Relaxed structures: Y2B

In Y2B, every Y atom was replaced by Sc, Ti or Gd. Each began in the structure of Y2B, and the atoms and the lattice relaxed within its symmetry.

Y2B (R-3m), relaxed in PBEsol (our DFT code):
{"group": "R-3m", "cell": {"a": 3.643, "c": 18.894}, "sites": [["B", "3a", 0, 0, 0], ["Y", "6c", 0, 0, 0.2547]]}

Y2B (R-3m), relaxed in PBEsol+U (VASP):
{"group": "R-3m", "cell": {"a": 3.642, "c": 18.885}, "sites": [["B", "3a", 0, 0, 0], ["Y", "6c", 0, 0, 0.2548]]}

Y2B (R-3m), relaxed in SOGGA (VASP):
{"group": "R-3m", "cell": {"a": 3.619, "c": 18.912}, "sites": [["B", "3a", 0, 0, 0], ["Y", "6c", 0, 0, 0.2538]]}

Y2B (R-3m), relaxed in LDA (SIESTA):
{"group": "R-3m", "cell": {"a": 3.592, "c": 18.664}, "sites": [["B", "3a", 0, 0, 0], ["Y", "6c", 0, 0, 0.2536]]}

Ti2B (R-3m), relaxed in PBEsol (our DFT code):
{"group": "R-3m", "cell": {"a": 3.175, "c": 14.254}, "sites": [["B", "3a", 0, 0, 0], ["Ti", "6c", 0, 0, 0.2489]]}

Ti2B (R-3m), relaxed in PBEsol+U (VASP):
{"group": "R-3m", "cell": {"a": 3.174, "c": 14.26}, "sites": [["B", "3a", 0, 0, 0], ["Ti", "6c", 0, 0, 0.2488]]}

Ti2B (R-3m), relaxed in SOGGA (VASP):
{"group": "R-3m", "cell": {"a": 3.168, "c": 14.235}, "sites": [["B", "3a", 0, 0, 0], ["Ti", "6c", 0, 0, 0.2487]]}

Ti2B (R-3m), relaxed in r2SCAN (VASP):
{"group": "R-3m", "cell": {"a": 3.206, "c": 14.417}, "sites": [["B", "3a", 0, 0, 0], ["Ti", "6c", 0, 0, 0.2498]]}

Ti2B (R-3m), relaxed in HSE06 (our DFT code):
{"group": "R-3m", "cell": {"a": 3.187, "c": 14.358}, "sites": [["B", "3a", 0, 0, 0], ["Ti", "6c", 0, 0, 0.2502]]}

Ti2B (R-3m), relaxed in LDA (SIESTA):
{"group": "R-3m", "cell": {"a": 3.151, "c": 14.073}, "sites": [["B", "3a", 0, 0, 0], ["Ti", "6c", 0, 0, 0.2481]]}

Gd2B (R-3m), spin-polarized, relaxed in PBEsol+U (VASP):
{"group": "R-3m", "cell": {"a": 3.755, "c": 18.158}, "sites": [["B", "3a", 0, 0, 0], ["Gd", "6c", 0, 0, 0.2537]]}

Gd2B (R-3m), spin-polarized, relaxed in SOGGA (VASP):
{"group": "R-3m", "cell": {"a": 3.782, "c": 17.76}, "sites": [["B", "3a", 0, 0, 0], ["Gd", "6c", 0, 0, 0.2557]]}

Gd2B (R-3m), spin-polarized, relaxed in r2SCAN (VASP):
{"group": "R-3m", "cell": {"a": 3.826, "c": 18.059}, "sites": [["B", "3a", 0, 0, 0], ["Gd", "6c", 0, 0, 0.2538]]}

Gd2B (R-3m), spin-polarized, relaxed in HSE06 (our DFT code):
{"group": "R-3m", "cell": {"a": 3.822, "c": 18.37}, "sites": [["B", "3a", 0, 0, 0], ["Gd", "6c", 0, 0, 0.2547]]}

Sc2B (R-3m), held on the lattice of Y2B, relaxed in PBEsol (our DFT code):
{"group": "R-3m", "cell": {"a": 3.643, "c": 18.893}, "sites": [["B", "3a", 0, 0, 0], ["Sc", "6c", 0, 0, 0.2713]]}

Sc2B (R-3m), held on the lattice of Y2B, relaxed in PBEsol+U (VASP):
{"group": "R-3m", "cell": {"a": 3.643, "c": 18.885}, "sites": [["B", "3a", 0, 0, 0], ["Sc", "6c", 0, 0, 0.2712]]}

Sc2B (R-3m), held on the lattice of Y2B, relaxed in SOGGA (VASP):
{"group": "R-3m", "cell": {"a": 3.619, "c": 18.91}, "sites": [["B", "3a", 0, 0, 0], ["Sc", "6c", 0, 0, 0.2707]]}

Sc2B (R-3m), held on the lattice of Y2B, relaxed in r2SCAN (VASP):
{"group": "R-3m", "cell": {"a": 3.823, "c": 18.928}, "sites": [["B", "3a", 0, 0, 0], ["Sc", "6c", 0, 0, 0.2734]]}

Sc2B (R-3m), held on the lattice of Y2B, relaxed in HSE06 (our DFT code):
{"group": "R-3m", "cell": {"a": 3.867, "c": 19.078}, "sites": [["B", "3a", 0, 0, 0], ["Sc", "6c", 0, 0, 0.2753]]}
